Relaxed structures: Ba3IrO7

Films of Ba3IrO7 with (100) faces were cut to different thicknesses. Each has the bulk's composition, and bare surfaces. Indices refer to the conventional cell of the ordered crystal (P4/mbm). The in-plane lattice was held at the bulk's, and all atoms relaxed.

Ba3IrO7 (P4/mbm), spin-polarized, relaxed in PBEsol:
{"group": "P4/mbm", "cell": {"a": 7.757, "c": 5.603}, "sites": [["Ba", "2a", 0, 0, 0], ["Ba", "4h", 0.1825, 0.6825, 0.5], ["Ir", "2d", 0, 0.5, 0], ["O", "2b", 0, 0, 0.5], ["O", "4g", 0.1718, 0.6718, 0], ["O", "8k", 0.1184, 0.3816, 0.239]]}

The (100) surface of Ba3IrO7 (P4/mbm), 3.9 Å film, spin-polarized, relaxed in r2SCAN:
11
Lattice="7.8326 0 0 0 5.6624 0 0 0 15.8315" pbc="T T F"
O 6.242 0 6.798
O 0.76 1.328 6.881
Ba 6.27 2.831 6.881
O 0.76 4.335 6.881
Ir 0 0 7.916
Ba 3.916 0 7.916
O 3.916 2.831 7.916
O 1.591 0 9.034
O 7.072 1.328 8.95
Ba 1.563 2.831 8.95
O 7.072 4.335 8.95

The (100) surface of Ba3IrO7 (P4/mbm), 3.9 Å film, spin-polarized, relaxed in PBEsol:
11
Lattice="7.7572 0 0 0 5.6036 0 0 0 15.8315" pbc="T T F"
O 6.167 0 6.808
O 0.755 1.331 6.874
Ba 6.212 2.802 6.915
O 0.755 4.272 6.874
Ir 0 0 7.916
Ba 3.879 0 7.916
O 3.879 2.802 7.916
Ba 1.546 2.802 8.916
O 1.591 0 9.023
O 7.002 1.331 8.958
O 7.002 4.272 8.958

The (100) surface of Ba3IrO7 (P4/mbm), 7.8 Å film, spin-polarized, relaxed in r2SCAN:
22
Lattice="7.8326 0 0 0 5.6624 0 0 0 19.7102" pbc="T T F"
O 6.113 0 6.625
O 0.555 1.389 6.611
O 0.555 4.274 6.611
Ba 6.115 2.831 6.691
Ir 7.77 0 7.575
O 4.256 2.831 8.333
O 1.565 0 8.604
Ba 4.316 0 8.689
O 7.03 1.287 8.799
O 7.03 4.375 8.799
Ba 1.69 2.831 8.925
Ba 5.606 2.831 10.785
O 3.114 1.287 10.911
O 3.114 4.375 10.911
Ba 0.4 0 11.022
O 5.481 0 11.106
O 0.34 2.831 11.377
Ir 3.854 0 12.136
Ba 2.198 2.831 13.019
O 2.196 0 13.085
O 4.472 1.389 13.1
O 4.472 4.274 13.1

The (100) surface of Ba3IrO7 (P4/mbm), 7.8 Å film, spin-polarized, relaxed in PBEsol:
22
Lattice="7.7572 0 0 0 5.6036 0 0 0 19.7102" pbc="T T F"
O 0.549 1.381 6.621
O 0.549 4.223 6.621
O 6.023 0 6.671
Ba 6.062 2.802 6.735
Ir 7.686 0 7.608
O 4.231 2.802 8.361
O 1.562 0 8.625
Ba 4.283 0 8.709
O 6.959 1.291 8.829
O 6.959 4.312 8.829
Ba 1.681 2.802 8.928
Ba 5.56 2.802 10.782
O 3.08 1.291 10.881
O 3.08 4.312 10.881
Ba 0.405 0 11.001
O 5.44 0 11.085
O 0.353 2.802 11.349
Ir 3.807 0 12.103
O 2.144 0 13.04
Ba 2.183 2.802 12.975
O 4.428 1.381 13.089
O 4.428 4.223 13.089

The (100) surface of Ba3IrO7 (P4/mbm), 11.6 Å film, spin-polarized, relaxed in r2SCAN:
33
Lattice="7.8326 0 0 0 5.6624 0 0 0 23.5889" pbc="T T F"
O 6.22 0 6.579
Ba 6.291 2.831 6.56
O 0.702 1.351 6.664
O 0.702 4.311 6.664
Ir 7.818 0 7.652
O 4.239 2.831 8.103
Ba 4.193 0 8.355
O 7.02 1.329 8.746
O 7.02 4.333 8.746
O 1.495 0 8.792
Ba 1.618 2.831 8.992
Ba 5.525 2.831 10.471
O 5.453 0 10.663
O 3.138 1.332 10.732
O 3.138 4.33 10.732
Ba 0 0 11.794
Ir 3.916 0 11.794
O 0 2.831 11.794
O 2.379 0 12.926
O 4.694 1.332 12.857
O 4.694 4.33 12.857
Ba 2.308 2.831 13.118
Ba 6.215 2.831 14.597
O 6.337 0 14.797
O 0.813 1.329 14.843
O 0.813 4.333 14.843
Ba 3.639 0 15.233
O 3.594 2.831 15.486
Ir 0.014 0 15.937
O 7.13 1.351 16.925
O 7.13 4.311 16.925
O 1.613 0 17.01
Ba 1.541 2.831 17.029

The (100) surface of Ba3IrO7 (P4/mbm), 11.6 Å film, spin-polarized, relaxed in PBEsol:
33
Lattice="7.7572 0 0 0 5.6036 0 0 0 23.5889" pbc="T T F"
O 6.097 0 6.623
Ba 6.169 2.802 6.627
O 0.649 1.352 6.673
O 0.649 4.252 6.673
Ir 7.704 0 7.674
O 4.154 2.802 8.116
Ba 4.135 0 8.396
O 1.472 0 8.793
O 6.918 1.328 8.778
O 6.918 4.276 8.778
Ba 1.595 2.802 8.987
Ba 5.473 2.802 10.516
O 5.414 0 10.681
O 3.11 1.332 10.721
O 3.11 4.271 10.721
Ba 0 0 11.794
Ir 3.879 0 11.794
O 0 2.802 11.794
O 2.343 0 12.908
O 4.647 1.332 12.867
O 4.647 4.271 12.867
Ba 2.284 2.802 13.073
Ba 6.162 2.802 14.602
O 6.285 0 14.796
O 0.839 1.328 14.811
O 0.839 4.276 14.811
Ba 3.622 0 15.193
O 3.603 2.802 15.473
Ir 0.054 0 15.915
O 7.108 1.352 16.916
O 7.108 4.252 16.916
O 1.66 0 16.965
Ba 1.588 2.802 16.962
